Crystal record: VMn4CdO8 (C2)

The starting structure is that of VMn5O8 (C2/m), with the Mn on one of its sites replaced by Cd.

VASP relaxed the atoms and the lattice in PBE+U, with PBE PAW potentials (O, V_pv, Mn_pv, Cd), a 520 eV cutoff, Gaussian smearing of 0.05 eV, U = 3.25 eV on V d, U = 3.9 eV on Mn d and 4×4×4 k-points along the computed cell's own vectors. r2SCAN was run once at that geometry, with no U, from the same starting spins. The spins are collinear and spin–orbit coupling is left out, so no moment has an orbital part. An atom's moment is the part within a sphere round it, so the atoms' moments needn't add up to the cell's. In a test, such moments on V to Ni lay typically 0.2 to 0.4 μB from measured ordered moments. In a test, a search of spin orders like the one below ended with antiparallel spins for three in four known antiferromagnets, and with parallel ones for seven in eight ferromagnets.

Computing times, on virtual CPUs of a shared server
Method | k-points | Work | Runs | Total CPU time
PBE+U (VASP) | 4×4×4 | 1 cell of 28 atoms, relaxed | 6 | 7.9 h
r2SCAN (VASP) | 4×4×4 | 1 cell of 28 atoms, fixed geometry | 1 | 3 h
A total includes any relaxation, mostly from another method's geometry, and further runs for band edges, spin states, other properties or references, whose cells and meshes can differ.

The relaxed crystal lies within 0.1 Å of the higher symmetry C2/m. In a test of crystals so near a higher symmetry, about one in twenty had stopped over 1 meV per atom short of its minimum. The PBE+U formation energy is against the pure elements, each relaxed by the same method but with no U on V or Mn. It includes the fitted corrections of Wang et al. (2021) that the Materials Project uses: −0.687 eV for each O, −1.700 eV for each V and −1.668 eV for each Mn. In a test on known compounds, such values lay typically 0.05 eV per atom from measured enthalpies, and over 0.18 in one case of ten. It doesn't show whether the crystal is stable against other compounds.

The crystal is monoclinic (C2). Its 28-atom cell in POSCAR format:
VMn4CdO8
1.0
10.0691 -3.1775 0.0654
10.0691 3.1775 0.0654
-0.9311 0 5.4643
O V Mn Cd
16 2 8 2
Direct
0.9684 0.4035 0.6115
0.4026 0.9691 0.6115
0.0309 0.5974 0.3885
0.5965 0.0316 0.3885
0.783 0.3276 0.8932
0.3283 0.7828 0.8946
0.2172 0.6717 0.1054
0.6724 0.217 0.1068
0.4328 0.4323 0.6217
0.5677 0.5672 0.3783
0.9463 0.9447 0.6809
0.0553 0.0537 0.3191
0.1816 0.1829 0.0621
0.8171 0.8184 0.9379
0.6946 0.6951 0.1492
0.3049 0.3054 0.8508
0.2138 0.2145 0.7872
0.7855 0.7862 0.2128
0.2522 0.7478 0.5
0.7522 0.2478 0.5
0.3705 0.8886 0.2429
0.8869 0.3724 0.2432
0.6276 0.1131 0.7568
0.1114 0.6295 0.7571
0.0003 0.9997 0
0.5003 0.4997 0
0.6355 0.6359 0.7544
0.3641 0.3645 0.2456

Spin moments in μB, in the same order of atoms:
PBE+U: −0.01 0.01 0.01 −0.01 0.04 0.03 0.03 0.04 −0.03 −0.03 −0.04 −0.04 0.00 0.00 0.00 0.00 0.00 0.00 4.62 −4.62 −4.60 4.60 4.60 −4.60 3.88 −3.87 0.00 0.00
r2SCAN: −0.01 0.00 0.00 −0.01 0.04 0.03 0.03 0.04 −0.04 −0.04 −0.02 −0.02 0.00 0.00 0.00 0.00 0.00 0.00 4.53 −4.53 −4.49 4.49 4.49 −4.49 3.75 −3.74 0.00 0.00

Property | Method and value
Net spin moment of the 28-atom cell | PBE+U gives 0.00 μB, r2SCAN gives 0.00 μB
Formation energy | PBE+U gives −2.043 eV/atom
Volume | PBE+U gives 12.50 Å³ per atom

In PBE+U the state given has antiparallel spins that cancel, and a gap at the computed k-points. Its spins started with sizes of 5 μB on Mn. The crystal was first relaxed from a start with parallel spins, and two other patterns of signs were then tried at that geometry. The lower lay 15 meV per atom of Mn below the first state, so it was relaxed in its turn and is the one given. The first had parallel spins, with a net moment of 38.00 μB for this cell. An order that wasn't tried may lie lower. The relaxation kept the symmetry of the atoms and their starting spins. Any distortions of under 0.02 Å were then averaged out. The crystal started in the space group C2/m and ended in C2. That change may belong to this one state at 0 K, and need not be seen in a sample.